Relaxed structures: CdS

The outermost plane of S on both faces of a (110) film of CdS was replaced by O, Se or Te. The film has 10 atoms in its cell. They relaxed, at the in-plane lattice that an earlier step gave it.

A (110) film of CdS, about 10 Å thick, relaxed in PBEsol (VASP):
10
Lattice="5.8328 0 0 0 4.1244 0 0 0 21.3041" pbc="T T F"
S 4.389 0 6.368
Cd 3.219 2.062 6.982
Cd 5.707 0 8.505
S 1.345 2.062 8.603
S 4.308 0 10.652
Cd 2.826 2.062 10.652
S 1.345 2.062 12.701
Cd 5.707 0 12.799
Cd 3.219 2.062 14.322
S 4.389 0 14.936

A (110) film of CdS, about 10 Å thick, with O for the outermost S, relaxed in PBEsol (VASP):
10
Lattice="5.8328 0 0 0 4.1244 0 0 0 21.5705" pbc="T T F"
O 4.17 0 7.16
Cd 3.523 2.062 7.305
S 1.339 2.062 8.642
Cd 5.725 0 8.699
S 4.226 0 10.785
Cd 2.715 2.062 10.785
Cd 5.725 0 12.872
S 1.339 2.062 12.929
Cd 3.523 2.062 14.265
O 4.17 0 14.41

A (110) film of CdS, about 10 Å thick, with Se for the outermost S, relaxed in PBEsol (VASP):
10
Lattice="5.8328 0 0 0 4.1244 0 0 0 21.5705" pbc="T T F"
Se 4.453 0 6.323
Cd 3.15 2.062 7.082
Cd 5.699 0 8.626
S 1.343 2.062 8.756
S 4.321 0 10.785
Cd 2.845 2.062 10.785
S 1.343 2.062 12.815
Cd 5.699 0 12.944
Cd 3.15 2.062 14.489
Se 4.453 0 15.248

A (110) film of CdS, about 10 Å thick, with Te for the outermost S, relaxed in PBEsol (VASP):
10
Lattice="5.8328 0 0 0 4.1244 0 0 0 21.5705" pbc="T T F"
Te 4.529 0 6.078
Cd 3.047 2.062 7.03
Cd 5.694 0 8.608
S 1.344 2.062 8.786
S 4.346 0 10.785
Cd 2.881 2.062 10.785
S 1.344 2.062 12.785
Cd 5.694 0 12.963
Cd 3.047 2.062 14.541
Te 4.529 0 15.492
